Relaxed structures: C6H4ClNO2

In C6H4ClNO2 at 2 GPa, every Cl atom was replaced by F or Br. Each began in the structure of C6H4ClNO2, and the atoms and the lattice relaxed at 2 GPa within its symmetry.

C6H4FNO2 (P1), at 2 GPa, relaxed in r2SCAN+D3(BJ) (our DFT code):
14
Lattice="3.4697 0.1508 -0.2248 0.3295 6.3927 -0.1133 0.8913 2.9948 5.4492" pbc="T T T"
H 3.229 3.833 -0.131
H 0.527 6.137 0.455
C 3.07 4.126 0.9
N 3.413 5.365 1.239
F 2.207 2.036 1.415
C 2.543 3.253 1.833
C 3.245 5.782 2.495
H 3.554 6.79 2.72
C 2.34 3.654 3.149
C 2.703 4.96 3.463
O 1.806 7.984 3.888
C 1.74 2.77 4.194
H 2.556 5.315 4.47
O 1.517 3.407 5.309

C6H4FNO2 (P1), at 2 GPa, relaxed in rVV10 (our DFT code):
14
Lattice="3.4933 0.1396 -0.2395 0.3107 6.3997 -0.1218 0.8669 2.9899 5.4811" pbc="T T T"
H 3.231 3.828 -0.146
H 0.501 6.147 0.452
C 3.069 4.121 0.892
N 3.416 5.37 1.236
F 2.194 2.008 1.403
C 2.537 3.244 1.831
C 3.248 5.786 2.503
H 3.56 6.799 2.733
C 2.331 3.643 3.157
C 2.7 4.957 3.474
O 1.78 7.96 3.897
C 1.724 2.756 4.206
H 2.553 5.313 4.488
O 1.485 3.408 5.328

C6H4FNO2 (P1), at 2 GPa, relaxed in LDA (CP2K):
14
Lattice="3.3756 0.1634 -0.22 0.3544 6.1951 -0.0791 0.8884 2.935 5.4523" pbc="T T T"
H 3.129 3.817 -0.168
H 0.457 5.842 0.646
C 2.985 4.055 0.892
N 3.359 5.274 1.274
F 2.092 1.976 1.377
C 2.465 3.176 1.815
C 3.252 5.677 2.54
H 3.615 6.677 2.782
C 2.306 3.552 3.14
C 2.712 4.833 3.482
O 1.728 7.712 3.893
C 1.689 2.696 4.196
H 2.591 5.14 4.521
O 1.515 3.321 5.299

C6H4BrNO2 (P1), at 2 GPa, relaxed in r2SCAN+D3(BJ) (our DFT code):
14
Lattice="3.545 0.03 -0.1209 0.1209 6.7997 0.1319 1.0144 3.3841 6.0175" pbc="T T T"
H 2.978 4.278 0.288
H 0.274 6.487 0.648
C 2.936 4.521 1.342
Br 1.736 2.029 1.581
N 3.395 5.714 1.699
C 2.432 3.623 2.273
C 3.345 6.087 2.984
H 3.708 7.076 3.229
C 2.397 3.972 3.618
C 2.84 5.251 3.956
C 1.953 3.039 4.704
O 2.246 8.634 4.787
H 2.808 5.575 4.984
O 1.402 3.689 5.699

C6H4BrNO2 (P1), at 2 GPa, relaxed in rVV10 (our DFT code):
14
Lattice="3.5818 0.054 -0.1437 0.1679 6.7799 0.1408 1.0095 3.3891 6.0263" pbc="T T T"
H 3.015 4.288 0.265
H 0.319 6.462 0.674
C 2.976 4.53 1.327
Br 1.73 2.036 1.551
N 3.454 5.728 1.686
C 2.459 3.634 2.263
C 3.409 6.102 2.982
H 3.784 7.093 3.23
C 2.431 3.981 3.616
C 2.893 5.263 3.958
C 1.969 3.044 4.702
O 2.283 8.602 4.783
H 2.865 5.591 4.993
O 1.423 3.702 5.714
